Relaxed structures: Pb3SSeTe

One point defect at a time was put into Pb3SSeTe: S-on-Se antisite; Pb vacancy (next to 3 S and 3 Se). The perfect cell has 24 atoms. Its lattice was held, and the atoms relaxed.

A neutral S-on-Se antisite in Pb3SSeTe (P3m1), 24-atom cell, relaxed in PBE (VASP):
{"group": "P3m1", "cell": {"a": 8.853, "c": 10.851}, "sites": [["Pb", "1a", 0, 0, 0.3119], ["Pb", "1b", "1/3", "2/3", 0.0085], ["Pb", "1c", "2/3", "1/3", 0.681], ["Pb", "3d", 0.1643, 0.3287, 0.6838], ["Pb", "3d", 0.3272, 0.1636, 0.0058], ["Pb", "3d", 0.5004, 0.0008, 0.3113], ["S", "1a", 0, 0, 0.8453], ["S", "1c", "2/3", "1/3", 0.1581], ["S", "3d", 0.1662, 0.3325, 0.1591], ["Se", "3d", 0.0006, 0.5003, 0.8429], ["Te", "1b", "1/3", "2/3", 0.5002], ["Te", "3d", 0.3335, 0.1668, 0.4955]]}

A neutral Pb vacancy (next to 3 S and 3 Se) in Pb3SSeTe (P3m1), 24-atom cell, relaxed in PBE (VASP):
{"group": "P3m1", "cell": {"a": 8.853, "c": 10.851}, "sites": [["Pb", "1b", "1/3", "2/3", 0.6962], ["Pb", "1c", "2/3", "1/3", 0.3182], ["Pb", "3d", 0.1672, 0.3344, 0.3086], ["Pb", "3d", 0.3249, 0.1625, 0.6865], ["Pb", "3d", 0.5037, 0.0075, 0.0117], ["S", "1b", "1/3", "2/3", 0.1538], ["S", "3d", 0.37, 0.185, 0.1669], ["Se", "1c", "2/3", "1/3", 0.837], ["Se", "3d", 0.1681, 0.3362, 0.8372], ["Te", "1a", 0, 0, 0.4892], ["Te", "3d", 0.0054, 0.5027, 0.4881]]}
